Computed properties of ScPtCu (I4mm)

The starting structure is a calculated one from the Alexandria database (agm001846333).

Structure relaxed by r2SCAN in the program VASP. Relaxed separately: PBEsol (VASP) and the machine-learned potential SevenNet-l3i5.

Computing times, on virtual CPUs of a shared AMD EPYC server
Method | k-points | One run
r2SCAN (VASP) | 12×12×12 | not given
r2SCAN (GPAW) | 12×12×12 | 2.9 min on 8 CPUs
PBEsol (VASP) | 12×12×12 | not given
SevenNet-l3i5 | n/a | under 1 s on 1 CPU
One run is the wall time to compute the 3-atom cell from scratch, at fixed geometry with those k-points, plus any analysis of its bands, orbitals and charges, which differs between methods.

The Fermi velocity is from interpolated bands, which at times puts it 10 to 20% too low. The density of states is a broadened average over interpolated bands, and can be 20% or more from the value at the Fermi level itself.

The crystal is tetragonal (I4mm). Its primitive cell in extended XYZ format, in Å:
3
Lattice="0 -3.3894 0 -3.3894 0 0 1.6947 -1.6947 -4.1772" pbc="T T T"
Sc 0 -3.389 -0.001
Cu 0 -3.389 -2.726
Pt -1.695 -1.695 -1.351

At 0 K, PBEsol finds no imaginary vibration at the zone centre, though SevenNet-l3i5 finds almost no stiffness against one strain.

Property | Method and value
Formation energy (eV/atom) | r2SCAN gives −0.783, PBEsol gives −0.720, SevenNet-l3i5 gives −0.783
Volume per atom (Å³) | r2SCAN gives 16.00, PBEsol gives 15.60, SevenNet-l3i5 gives 15.96
Bulk modulus (GPa) | PBEsol gives 144
Density of states at E_F (states/eV per atom) | r2SCAN gives 0.49, PBEsol gives 0.53
Shear modulus (GPa) | PBEsol gives 38
Highest phonon at Γ (cm⁻¹) | PBEsol gives 261, SevenNet-l3i5 gives 212
Mean Fermi velocity (10⁵ m/s) | r2SCAN gives 4.6, PBEsol gives 4.3

It has no band gap in r2SCAN.